Relaxed structures: Hf3ZrO8

In Hf3ZrO8, every Zr atom was replaced by Ti or Sn. Each began in the structure of Hf3ZrO8, and the atoms and the lattice relaxed within its symmetry.

Hf3TiO8 (P-4m2), held on the lattice of Hf3ZrO8, relaxed in PBE (VASP):
{"group": "P-4m2", "cell": {"a": 3.597, "c": 10.483}, "sites": [["Hf", "1a", 0, 0, 0], ["Hf", "2f", 0.5, 0.5, 0.2531], ["O", "2g", 0, 0.5, 0.0943], ["O", "2g", 0, 0.5, 0.3453], ["O", "2g", 0, 0.5, 0.5841], ["O", "2g", 0, 0.5, 0.8411], ["Ti", "1d", 0, 0, 0.5]]}
